Relaxed structures: TlGaSSe

In TlGaSSe, one Se atom in 8 (next to 3 Ga) was replaced by Sb or I. All runs used one cell of 32 atoms, in which the atoms and the lattice relaxed.

Sb substituting for Se (next to 3 Ga) in TlGaSSe (P3m1), 1 in 8, relaxed in PBE+D3(BJ) (GPAW):
{"group": "P3m1", "cell": {"a": 7.836, "c": 15.662}, "sites": [["Ga", "1b", "1/3", "2/3", 0.0702], ["Ga", "1b", "1/3", "2/3", 0.9127], ["Ga", "3d", 0.3312, 0.1656, 0.0729], ["Ga", "3d", 0.3327, 0.1663, 0.9143], ["S", "1a", 0, 0, 0.8541], ["S", "1b", "1/3", "2/3", 0.6779], ["S", "3d", 0.0003, 0.5002, 0.8544], ["S", "3d", 0.3336, 0.1668, 0.6786], ["Sb", "1a", 0, 0, 0.1576], ["Se", "1b", "1/3", "2/3", 0.3243], ["Se", "3d", 0.3299, 0.165, 0.3229], ["Se", "3d", 0.5006, 0.0012, 0.139], ["Tl", "1c", "2/3", "1/3", 0.4142], ["Tl", "1c", "2/3", "1/3", 0.5966], ["Tl", "3d", 0.1661, 0.3322, 0.5983], ["Tl", "3d", 0.1669, 0.3338, 0.417]]}

I substituting for Se (next to 3 Ga) in TlGaSSe (P3m1), 1 in 8, relaxed in PBE+D3(BJ) (GPAW):
{"group": "P3m1", "cell": {"a": 7.823, "c": 15.952}, "sites": [["Ga", "1b", "1/3", "2/3", 0.0671], ["Ga", "1b", "1/3", "2/3", 0.9119], ["Ga", "3d", 0.3378, 0.1689, 0.9084], ["Ga", "3d", 0.3696, 0.1848, 0.0626], ["I", "1a", 0, 0, 0.1431], ["S", "1a", 0, 0, 0.8587], ["S", "1b", "1/3", "2/3", 0.6801], ["S", "3d", 0.002, 0.501, 0.8529], ["S", "3d", 0.3309, 0.1654, 0.6808], ["Se", "1b", "1/3", "2/3", 0.3271], ["Se", "3d", 0.0018, 0.5009, 0.142], ["Se", "3d", 0.3374, 0.1687, 0.3294], ["Tl", "1c", "2/3", "1/3", 0.4244], ["Tl", "1c", "2/3", "1/3", 0.6032], ["Tl", "3d", 0.1669, 0.3337, 0.4198], ["Tl", "3d", 0.167, 0.334, 0.599]]}
